Relaxed structures: CaRh3Ga2

One point defect at a time was put into CaRh3Ga2: Ga vacancy; Rh vacancy; H interstitial. The perfect cell has 36 atoms. Its lattice was held, and the atoms relaxed.

CaRh3Ga2 (P6/mmm), relaxed in r2SCAN+D3(BJ)-ATM:
{"group": "P6/mmm", "cell": {"a": 5.578, "c": 3.773}, "sites": [["Ca", "1a", 0, 0, 0], ["Ga", "2c", "1/3", "2/3", 0], ["Rh", "3g", 0, 0.5, 0.5]]}

A neutral Ga vacancy in CaRh3Ga2 (P6/mmm), 36-atom cell, relaxed in r2SCAN:
{"group": "R32", "cell": {"a": 9.7, "c": 22.664}, "sites": [["Ca", "9d", 0, 0.3263, 0], ["Ca", "9e", 0, 0.3291, 0.5], ["Ga", "3b", 0, 0, 0.5], ["Ga", "6c", 0, 0, 0.168], ["Ga", "6c", 0, 0, 0.3357], ["Ga", "9d", 0, 0.6697, 0], ["Ga", "9e", 0, 0.6563, 0.5], ["Rh", "18f", 0.0009, 0.8312, 0.5821], ["Rh", "18f", 0.0022, 0.8352, 0.7481], ["Rh", "18f", 0.0027, 0.8402, 0.9177]]}

A neutral Ga vacancy in CaRh3Ga2 (P6/mmm), 36-atom cell, relaxed in PBEsol:
{"group": "R32", "cell": {"a": 9.578, "c": 22.862}, "sites": [["Ca", "9d", 0, 0.3295, 0], ["Ca", "9e", 0, 0.3253, 0.5], ["Ga", "3a", 0, 0, 0], ["Ga", "6c", 0, 0, 0.1646], ["Ga", "6c", 0, 0, 0.3324], ["Ga", "9d", 0, 0.6573, 0], ["Ga", "9e", 0, 0.6684, 0.5], ["Rh", "18f", 0.001, 0.8316, 0.0822], ["Rh", "18f", 0.0022, 0.8351, 0.2485], ["Rh", "18f", 0.0027, 0.84, 0.4179]]}

A neutral Ga vacancy in CaRh3Ga2 (P6/mmm), 36-atom cell, relaxed in r2SCAN+D3(BJ)-ATM:
{"group": "R32", "cell": {"a": 9.662, "c": 22.641}, "sites": [["Ca", "9d", 0, 0.3291, 0], ["Ca", "9e", 0, 0.3261, 0.5], ["Ga", "3a", 0, 0, 0], ["Ga", "6c", 0, 0, 0.1642], ["Ga", "6c", 0, 0, 0.3322], ["Ga", "9d", 0, 0.6561, 0], ["Ga", "9e", 0, 0.6691, 0.5], ["Rh", "18f", 0.0009, 0.8311, 0.082], ["Rh", "18f", 0.0022, 0.8353, 0.2482], ["Rh", "18f", 0.0028, 0.8403, 0.418]]}

A neutral Rh vacancy in CaRh3Ga2 (P6/mmm), 36-atom cell, relaxed in r2SCAN:
{"group": "C2/m", "cell": {"a": 16.114, "b": 9.7, "c": 9.404, "beta": 123.11}, "sites": [["Ca", "4i", 0.0838, 0, 0.4145], ["Ca", "4i", 0.0842, 0.5, 0.9231], ["Ca", "4i", 0.2445, 0, 0.2465], ["Ga", "8j", 0.0826, 0.3366, 0.422], ["Ga", "8j", 0.0846, 0.1682, 0.9209], ["Ga", "8j", 0.2495, 0.3324, 0.2496], ["Rh", "2a", 0, 0, 0], ["Rh", "4e", 0.25, 0.25, 0], ["Rh", "4f", 0.25, 0.25, 0.5], ["Rh", "4i", 0.1653, 0.5, 0.3371], ["Rh", "4i", 0.1663, 0, 0.8321], ["Rh", "8j", 0.0799, 0.2424, 0.6621], ["Rh", "8j", 0.0826, 0.2516, 0.1692]]}

A neutral Rh vacancy in CaRh3Ga2 (P6/mmm), 36-atom cell, relaxed in PBEsol:
{"group": "C2/m", "cell": {"a": 16.214, "b": 9.578, "c": 9.416, "beta": 124.09}, "sites": [["Ca", "4i", 0.0841, 0.5, 0.9238], ["Ca", "4i", 0.0841, 0, 0.4141], ["Ca", "4i", 0.2441, 0, 0.2463], ["Ga", "8j", 0.0825, 0.3372, 0.4218], ["Ga", "8j", 0.0844, 0.1684, 0.9203], ["Ga", "8j", 0.2498, 0.3326, 0.2499], ["Rh", "2a", 0, 0, 0], ["Rh", "4e", 0.25, 0.25, 0], ["Rh", "4f", 0.25, 0.25, 0.5], ["Rh", "4i", 0.1649, 0, 0.83], ["Rh", "4i", 0.1661, 0.5, 0.3378], ["Rh", "8j", 0.0799, 0.2424, 0.6619], ["Rh", "8j", 0.0829, 0.2514, 0.1691]]}

A neutral Rh vacancy in CaRh3Ga2 (P6/mmm), 36-atom cell, relaxed in r2SCAN+D3(BJ)-ATM:
{"group": "C2/m", "cell": {"a": 16.092, "b": 9.662, "c": 9.385, "beta": 123.25}, "sites": [["Ca", "4i", 0.0839, 0, 0.4143], ["Ca", "4i", 0.0842, 0.5, 0.9231], ["Ca", "4i", 0.2446, 0, 0.2463], ["Ga", "8j", 0.0826, 0.3375, 0.4222], ["Ga", "8j", 0.0846, 0.1682, 0.9209], ["Ga", "8j", 0.2497, 0.3322, 0.2497], ["Rh", "2a", 0, 0, 0], ["Rh", "4e", 0.25, 0.25, 0], ["Rh", "4f", 0.25, 0.25, 0.5], ["Rh", "4i", 0.1657, 0.5, 0.3371], ["Rh", "4i", 0.166, 0, 0.8316], ["Rh", "8j", 0.0799, 0.2433, 0.6623], ["Rh", "8j", 0.0827, 0.2515, 0.1694]]}

A neutral H interstitial in CaRh3Ga2 (P6/mmm), 36-atom cell, relaxed in r2SCAN:
{"group": "C2", "cell": {"a": 16.114, "b": 9.7, "c": 9.404, "beta": 123.11}, "sites": [["Ca", "4c", 0.0829, 0.2504, 0.4174], ["Ca", "4c", 0.0875, 0.7543, 0.9124], ["Ca", "4c", 0.2488, 0.2504, 0.2515], ["Ga", "4c", 0.0832, 0.4148, 0.9175], ["Ga", "4c", 0.0837, 0.9189, 0.4175], ["Ga", "4c", 0.084, 0.0846, 0.9172], ["Ga", "4c", 0.0844, 0.5858, 0.4192], ["Ga", "4c", 0.2492, 0.085, 0.7482], ["Ga", "4c", 0.2495, 0.4196, 0.75], ["H", "2a", 0, 0.6107, 0], ["Rh", "2a", 0, 0.2494, 0], ["Rh", "2b", 0, 0.7516, 0.5], ["Rh", "4c", 0.0826, 0.5011, 0.6675], ["Rh", "4c", 0.0829, 0.0002, 0.166], ["Rh", "4c", 0.083, 0.0017, 0.6667], ["Rh", "4c", 0.0831, 0.5066, 0.1668], ["Rh", "4c", 0.1667, 0.2512, 0.8326], ["Rh", "4c", 0.1683, 0.7537, 0.3362], ["Rh", "4c", 0.2473, 0.4947, 0.495], ["Rh", "4c", 0.2491, 0.5019, 0]]}

A neutral H interstitial in CaRh3Ga2 (P6/mmm), 36-atom cell, relaxed in PBEsol:
{"group": "C2", "cell": {"a": 16.214, "b": 9.578, "c": 9.416, "beta": 124.09}, "sites": [["Ca", "4c", 0.0827, 0.2504, 0.4176], ["Ca", "4c", 0.0886, 0.7538, 0.9114], ["Ca", "4c", 0.2484, 0.2504, 0.2519], ["Ga", "4c", 0.0832, 0.4154, 0.9173], ["Ga", "4c", 0.0836, 0.9192, 0.4173], ["Ga", "4c", 0.0839, 0.0848, 0.9171], ["Ga", "4c", 0.0843, 0.586, 0.4189], ["Ga", "4c", 0.2493, 0.0853, 0.7483], ["Ga", "4c", 0.2496, 0.4197, 0.75], ["H", "2a", 0, 0.6129, 0], ["Rh", "2a", 0, 0.2498, 0], ["Rh", "2b", 0, 0.7518, 0.5], ["Rh", "4c", 0.0823, 0.9986, 0.1647], ["Rh", "4c", 0.0826, 0.5012, 0.6672], ["Rh", "4c", 0.0832, 0.0016, 0.6668], ["Rh", "4c", 0.0834, 0.5049, 0.1673], ["Rh", "4c", 0.1666, 0.2514, 0.8326], ["Rh", "4c", 0.168, 0.7536, 0.3356], ["Rh", "4c", 0.2474, 0.495, 0.4952], ["Rh", "4c", 0.2492, 0.5022, 0]]}

A neutral H interstitial in CaRh3Ga2 (P6/mmm), 36-atom cell, relaxed in r2SCAN+D3(BJ)-ATM:
{"group": "C2", "cell": {"a": 16.092, "b": 9.662, "c": 9.385, "beta": 123.25}, "sites": [["Ca", "4c", 0.0829, 0.2503, 0.4173], ["Ca", "4c", 0.0877, 0.7543, 0.9122], ["Ca", "4c", 0.2487, 0.2504, 0.2515], ["Ga", "4c", 0.0831, 0.4149, 0.9175], ["Ga", "4c", 0.0837, 0.9189, 0.4175], ["Ga", "4c", 0.084, 0.0846, 0.9172], ["Ga", "4c", 0.0845, 0.5858, 0.4193], ["Ga", "4c", 0.2492, 0.085, 0.7482], ["Ga", "4c", 0.2495, 0.4196, 0.75], ["H", "2a", 0, 0.6118, 0], ["Rh", "2a", 0, 0.2494, 0], ["Rh", "2b", 0, 0.7516, 0.5], ["Rh", "4c", 0.0825, 0.5009, 0.6674], ["Rh", "4c", 0.0828, 0.0001, 0.1659], ["Rh", "4c", 0.083, 0.0017, 0.6667], ["Rh", "4c", 0.0831, 0.5067, 0.1668], ["Rh", "4c", 0.1667, 0.2512, 0.8326], ["Rh", "4c", 0.1682, 0.7536, 0.336], ["Rh", "4c", 0.2473, 0.4945, 0.4949], ["Rh", "4c", 0.2491, 0.502, 0]]}
